Relaxed structures from a DFT study of Ca on Al's site in AlN (P63mc)

They can include metastable forms, forms that only their symmetry keeps from distorting, and reference structures, such as a clean host or a free molecule. Many lattices were held, and may come from another functional.

A supercell with the defect (35 Al, 1 Ca and 36 N atoms, charge -1), relaxed in r2SCAN:
72
Lattice="9.3154 0 0 4.6577 8.0673 0 0 0 9.952" pbc="T T T"
Al 4.658 4.482 0.004
N 3.097 1.787 1.91
N 6.213 1.787 1.91
N 4.655 4.48 1.901
N 7.766 4.476 1.91
N 10.86 4.476 1.91
N 6.208 7.175 1.91
N 9.313 7.169 1.897
N 12.418 7.176 1.91
N 9.313 1.791 2.232
Al 4.657 0.894 2.485
Al 3.102 3.584 2.485
Al 6.213 3.584 2.485
Al 4.657 6.278 2.485
Al 7.764 6.275 2.485
Al 10.866 6.275 2.485
Al 1.562 0.89 2.565
Al 7.753 0.89 2.565
Al 9.315 3.597 2.566
N 4.66 0.894 4.38
N 3.111 3.59 4.381
N 6.209 3.59 4.381
N 4.66 6.272 4.381
N 7.769 6.279 4.38
N 10.866 6.279 4.38
N 1.587 0.88 4.456
N 7.733 0.88 4.456
N 9.318 3.624 4.456
Al 3.123 1.798 4.987
Al 6.193 1.798 4.987
Al 9.315 1.793 4.959
Al 4.658 4.482 4.983
Al 7.749 4.494 4.987
Al 10.881 4.494 4.987
Al 6.214 7.153 4.987
Al 9.315 7.171 4.984
Al 12.417 7.153 4.988
N 3.127 1.807 6.86
N 6.183 1.807 6.86
N 9.313 1.791 6.901
N 4.655 4.48 6.883
N 7.734 4.492 6.86
N 10.892 4.492 6.86
N 6.205 7.14 6.86
N 12.42 7.14 6.86
N 9.313 7.169 6.886
Al 1.588 0.875 7.437
Al 7.727 0.875 7.437
Al 9.315 3.627 7.437
Al 4.657 0.901 7.487
Al 3.104 3.585 7.474
Al 6.21 3.585 7.474
Al 4.657 6.275 7.474
Al 7.758 6.272 7.487
Al 10.872 6.272 7.487
N 1.783 0.767 9.258
N 7.536 0.767 9.258
N 9.318 3.852 9.258
N 4.66 0.901 9.376
N 3.105 3.586 9.377
N 6.215 3.586 9.377
N 4.66 6.279 9.377
N 7.763 6.275 9.376
N 10.873 6.275 9.376
Al 3.127 1.772 9.948
Al 6.188 1.772 9.948
Al 7.77 4.512 9.948
Al 10.86 4.512 9.948
Al 6.24 7.163 9.948
Al 9.315 7.171 9.942
Al 12.391 7.163 9.948
Ca 9.315 1.793 9.951

A supercell with the defect (95 Al, 1 Ca and 96 N atoms, charge -1), relaxed in r2SCAN:
192
Lattice="12.4205 0 0 6.2102 10.7565 0 0 0 14.928" pbc="T T T"
Al 6.21 1.799 0.017
Al 9.27 1.77 -0.001
Al 4.656 4.481 0.008
Al 7.765 4.48 0.008
Al 6.21 7.174 0.008
Al 9.31 7.168 0.017
Al 12.42 7.172 0
Al 15.531 7.168 0.017
Al 10.868 9.86 0
Al 13.972 9.859 0
N 3.107 1.79 1.912
N 6.21 1.796 1.917
N 9.313 1.79 1.912
N 4.656 4.481 1.91
N 7.764 4.481 1.91
N 10.869 4.485 1.912
N 13.972 4.485 1.912
N 6.21 7.172 1.91
N 9.312 7.169 1.917
N 12.42 7.17 1.907
N 15.528 7.169 1.917
N 7.766 9.859 1.912
N 10.867 9.86 1.907
N 13.973 9.86 1.907
N 17.074 9.859 1.912
N 12.42 1.792 2.225
Al 4.658 0.897 2.498
Al 7.763 0.897 2.498
Al 3.099 3.582 2.495
Al 6.21 3.587 2.497
Al 9.322 3.582 2.495
Al 4.659 6.274 2.497
Al 7.762 6.274 2.497
Al 10.868 6.274 2.498
Al 13.973 6.274 2.498
Al 6.21 8.971 2.495
Al 9.315 8.964 2.498
Al 12.42 8.964 2.489
Al 15.526 8.963 2.498
Al 1.566 0.889 2.556
Al 10.854 0.889 2.556
Al 12.421 3.601 2.556
N 4.663 0.896 4.399
N 7.758 0.896 4.399
N 3.105 3.585 4.401
N 6.211 3.587 4.395
N 9.317 3.585 4.401
N 4.659 6.274 4.396
N 7.762 6.274 4.396
N 10.866 6.28 4.399
N 13.976 6.28 4.399
N 6.211 8.965 4.401
N 9.319 8.96 4.398
N 12.421 8.964 4.391
N 15.523 8.96 4.398
N 1.589 0.876 4.45
N 10.832 0.876 4.45
N 12.421 3.628 4.45
Al 12.42 1.793 4.925
Al 3.117 1.793 5.002
Al 6.21 1.794 4.982
Al 9.304 1.793 5.002
Al 4.658 4.482 4.982
Al 7.762 4.482 4.982
Al 10.862 4.492 5.002
Al 13.979 4.492 5.002
Al 6.21 7.171 4.982
Al 9.315 7.171 4.982
Al 12.42 7.173 4.982
Al 15.526 7.171 4.982
Al 7.769 9.85 5.002
Al 10.869 9.859 4.982
Al 13.971 9.859 4.982
Al 17.072 9.85 5.002
N 3.112 1.795 6.896
N 6.21 1.794 6.88
N 9.307 1.795 6.896
N 12.42 1.792 6.859
N 4.661 4.484 6.878
N 7.759 4.484 6.878
N 10.861 4.486 6.896
N 13.979 4.486 6.896
N 6.21 7.167 6.878
N 9.313 7.17 6.88
N 12.42 7.173 6.879
N 15.527 7.17 6.88
N 7.764 9.852 6.896
N 10.869 9.858 6.879
N 13.97 9.858 6.879
N 17.076 9.852 6.896
Al 1.545 0.901 7.462
Al 4.661 0.894 7.472
Al 7.759 0.894 7.472
Al 10.875 0.901 7.462
Al 3.111 3.589 7.472
Al 6.21 3.586 7.471
Al 9.309 3.589 7.472
Al 12.421 3.577 7.462
Al 4.658 6.274 7.471
Al 7.762 6.274 7.471
Al 10.868 6.279 7.472
Al 13.973 6.279 7.472
Al 6.21 8.957 7.472
Al 9.319 8.962 7.472
Al 12.42 8.964 7.474
Al 15.522 8.961 7.472
N 1.549 0.899 9.368
N 4.664 0.892 9.363
N 7.758 0.892 9.363
N 10.872 0.899 9.368
N 3.113 3.59 9.359
N 6.211 3.587 9.368
N 9.308 3.59 9.359
N 12.421 3.581 9.368
N 4.659 6.275 9.368
N 7.763 6.275 9.368
N 10.869 6.282 9.363
N 13.972 6.282 9.363
N 6.211 8.955 9.359
N 9.322 8.962 9.363
N 12.421 8.964 9.371
N 15.519 8.962 9.363
Al 3.111 1.797 9.943
Al 9.309 1.796 9.943
Al 10.862 4.485 9.943
Al 13.979 4.485 9.943
Al 7.763 9.853 9.943
Al 17.078 9.853 9.943
Al 6.21 1.792 9.96
Al 12.42 1.793 9.988
Al 4.659 4.482 9.963
Al 7.762 4.482 9.963
Al 6.21 7.17 9.963
Al 9.316 7.171 9.96
Al 12.42 7.171 9.964
Al 15.525 7.171 9.96
Al 10.868 9.86 9.964
Al 13.973 9.86 9.964
N 3.127 1.804 11.823
N 9.293 1.804 11.823
N 10.846 4.495 11.823
N 13.994 4.495 11.823
N 7.763 9.835 11.823
N 17.076 9.835 11.823
N 6.21 1.795 11.851
N 12.42 1.792 11.908
N 4.661 4.483 11.86
N 7.759 4.483 11.86
N 6.21 7.167 11.859
N 9.312 7.169 11.851
N 12.42 7.17 11.86
N 15.528 7.169 11.851
N 10.867 9.86 11.86
N 13.973 9.86 11.86
Al 1.6 0.869 12.427
Al 10.82 0.869 12.427
Al 3.102 3.584 12.441
Al 9.319 3.583 12.441
Al 12.421 3.64 12.427
Al 4.657 6.275 12.45
Al 7.764 6.275 12.45
Al 6.21 8.968 12.441
Al 4.66 0.9 12.452
Al 7.76 0.9 12.452
Al 6.21 3.584 12.45
Al 10.863 6.275 12.452
Al 13.978 6.275 12.452
Al 9.313 8.96 12.452
Al 12.42 8.964 12.454
Al 15.527 8.959 12.452
N 1.808 0.75 14.245
N 10.614 0.75 14.244
N 12.421 3.881 14.245
N 4.705 0.896 14.347
N 7.715 0.896 14.347
N 3.104 3.585 14.347
N 9.318 3.584 14.347
N 10.844 6.316 14.347
N 13.997 6.316 14.347
N 9.339 8.923 14.347
N 15.502 8.923 14.347
N 6.21 8.967 14.347
N 12.421 8.964 14.349
N 6.211 3.591 14.351
N 4.662 6.273 14.35
N 7.759 6.273 14.351
Al 3.151 1.77 14.927
Ca 12.42 1.792 14.908
Al 10.865 4.533 14.926
Al 13.976 4.533 14.926
Al 7.805 9.832 14.926
Al 17.035 9.832 14.927

A supercell with the defect (35 Al, 1 Ca and 36 N atoms, charge -1), relaxed in HSE06 with r2SCAN's correction to the forces for the k-mesh:
72
Lattice="9.3133 0 0 4.6567 8.0656 0 0 0 9.9491" pbc="T T T"
Al 4.657 4.481 0.003
N 3.096 1.787 1.91
N 6.212 1.787 1.91
N 4.654 4.479 1.9
N 7.764 4.475 1.91
N 10.857 4.475 1.91
N 6.206 7.174 1.91
N 9.311 7.167 1.896
N 12.415 7.174 1.91
N 9.311 1.79 2.225
Al 4.656 0.894 2.484
Al 3.101 3.583 2.483
Al 6.212 3.583 2.483
Al 4.656 6.277 2.483
Al 7.762 6.274 2.484
Al 10.864 6.274 2.484
Al 1.561 0.891 2.565
Al 7.752 0.891 2.565
Al 9.313 3.595 2.565
N 4.659 0.894 4.379
N 3.111 3.589 4.38
N 6.208 3.589 4.38
N 4.659 6.271 4.38
N 7.768 6.278 4.379
N 10.864 6.278 4.379
N 1.585 0.881 4.455
N 7.733 0.881 4.455
N 9.316 3.622 4.455
Al 3.122 1.798 4.986
Al 6.192 1.798 4.986
Al 9.313 1.792 4.961
Al 4.657 4.481 4.981
Al 7.748 4.493 4.986
Al 10.879 4.493 4.986
Al 6.213 7.152 4.986
Al 9.313 7.17 4.982
Al 12.414 7.152 4.986
N 3.126 1.807 6.859
N 6.182 1.807 6.859
N 9.311 1.79 6.902
N 4.654 4.479 6.881
N 7.732 4.491 6.859
N 10.889 4.491 6.859
N 6.204 7.138 6.859
N 12.417 7.138 6.859
N 9.311 7.167 6.884
Al 1.588 0.875 7.436
Al 7.724 0.875 7.436
Al 9.313 3.627 7.436
Al 4.656 0.901 7.485
Al 3.104 3.584 7.472
Al 6.209 3.584 7.472
Al 4.656 6.273 7.472
Al 7.757 6.271 7.485
Al 10.869 6.271 7.485
N 1.781 0.768 9.257
N 7.537 0.768 9.257
N 9.316 3.849 9.257
N 4.659 0.901 9.373
N 3.104 3.585 9.375
N 6.214 3.586 9.375
N 4.659 6.278 9.375
N 7.761 6.274 9.373
N 10.87 6.274 9.373
Al 3.127 1.77 9.945
Al 6.187 1.77 9.945
Ca 9.313 1.793 9.946
Al 7.769 4.512 9.945
Al 10.858 4.512 9.945
Al 6.239 7.161 9.945
Al 9.313 7.17 9.939
Al 12.388 7.161 9.945

A supercell with the defect (35 Al, 1 Ca and 36 N atoms, charge -1), relaxed in PBEsol with r2SCAN's correction to the forces for the k-mesh:
72
Lattice="9.3391 0 0 4.6695 8.0879 0 0 0 9.9644" pbc="T T T"
Al 4.67 4.494 0.003
N 3.105 1.792 1.914
N 6.228 1.792 1.914
N 4.667 4.491 1.904
N 7.785 4.488 1.914
N 10.887 4.488 1.914
N 6.223 7.193 1.914
N 9.336 7.187 1.9
N 12.449 7.193 1.914
N 9.336 1.795 2.224
Al 4.669 0.896 2.487
Al 3.11 3.593 2.487
Al 6.228 3.593 2.487
Al 4.669 6.293 2.487
Al 7.784 6.291 2.487
Al 10.893 6.291 2.487
Al 1.567 0.892 2.564
Al 7.772 0.892 2.564
Al 9.339 3.606 2.565
N 4.672 0.896 4.386
N 3.12 3.599 4.387
N 6.225 3.599 4.387
N 4.672 6.289 4.387
N 7.79 6.296 4.386
N 10.894 6.296 4.386
N 1.59 0.883 4.461
N 7.754 0.883 4.461
N 9.342 3.633 4.461
Al 3.131 1.803 4.992
Al 6.208 1.803 4.992
Al 9.339 1.798 4.962
Al 4.67 4.494 4.989
Al 7.769 4.506 4.992
Al 10.91 4.506 4.992
Al 6.23 7.171 4.992
Al 9.339 7.19 4.99
Al 12.448 7.171 4.992
N 3.134 1.812 6.871
N 6.199 1.811 6.871
N 9.336 1.795 6.907
N 4.667 4.491 6.893
N 7.753 4.503 6.871
N 10.919 4.503 6.871
N 6.221 7.158 6.871
N 9.336 7.187 6.897
N 12.451 7.158 6.871
Al 1.59 0.879 7.444
Al 7.748 0.879 7.444
Al 9.339 3.634 7.444
Al 4.669 0.903 7.497
Al 3.112 3.594 7.484
Al 6.226 3.594 7.484
Al 4.669 6.291 7.484
Al 7.778 6.288 7.497
Al 10.899 6.288 7.497
N 1.78 0.774 9.273
N 7.565 0.774 9.273
N 9.342 3.853 9.273
N 4.672 0.904 9.39
N 3.114 3.596 9.391
N 6.231 3.596 9.391
N 4.672 6.295 9.391
N 7.782 6.291 9.39
N 10.901 6.292 9.39
Al 3.134 1.778 9.961
Al 6.206 1.778 9.961
Ca 9.339 1.798 9.96
Al 7.79 4.521 9.961
Al 10.889 4.521 9.961
Al 6.254 7.182 9.961
Al 9.339 7.189 9.954
Al 12.425 7.182 9.961
